Relaxed structures: RuCoNi

Films of RuCoNi with (11-20) faces were cut to different thicknesses. Each has the bulk's composition, and bare surfaces. The in-plane lattice was held at the bulk's, and all atoms relaxed.

The (11-20) surface of RuCoNi (P3m1), 3.8 Å film, spin-polarized, relaxed in PBEsol (VASP):
9
Lattice="6.1116 0 0 0 4.4285 0 0 0 15.5569" pbc="T T F"
Ru 4.05 0.733 6.574
Ni 0.038 2.211 6.631
Co 2.019 3.706 6.655
Ni 0.037 0.005 7.778
Co 2.016 1.438 7.778
Ru 4.067 2.969 7.778
Ni 0.038 2.211 8.926
Co 2.019 3.706 8.902
Ru 4.05 0.733 8.983

The (11-20) surface of RuCoNi (P3m1), 5.1 Å film, spin-polarized, relaxed in PBEsol (VASP):
12
Lattice="6.1116 0 0 0 4.4285 0 0 0 16.8353" pbc="T T F"
Ru 4.039 0.734 6.593
Ni 0.049 2.218 6.667
Co 2.009 3.689 6.712
Ni 0.031 0.004 7.718
Ru 4.08 2.958 7.682
Co 2.015 1.468 7.755
Ni 0.031 2.219 9.117
Co 2.015 3.682 9.08
Ru 4.08 0.744 9.153
Co 2.009 1.475 10.124
Ni 0.049 0.004 10.168
Ru 4.039 2.948 10.242

The (11-20) surface of RuCoNi (P3m1), 6.4 Å film, spin-polarized, relaxed in PBEsol (VASP):
15
Lattice="6.1116 0 0 0 4.4285 0 0 0 18.1137" pbc="T T F"
Ru 4.058 0.737 6.564
Ni 0.065 2.213 6.682
Co 1.991 3.702 6.701
Ru 4.052 2.956 7.666
Ni 0.024 0.005 7.766
Co 2.032 1.451 7.785
Ru 4.047 0.738 9.057
Ni 0.04 2.215 9.057
Co 2.025 3.705 9.057
Ni 0.024 0.005 10.348
Co 2.032 1.451 10.328
Ru 4.052 2.956 10.447
Ni 0.065 2.213 11.432
Co 1.991 3.702 11.412
Ru 4.058 0.737 11.55
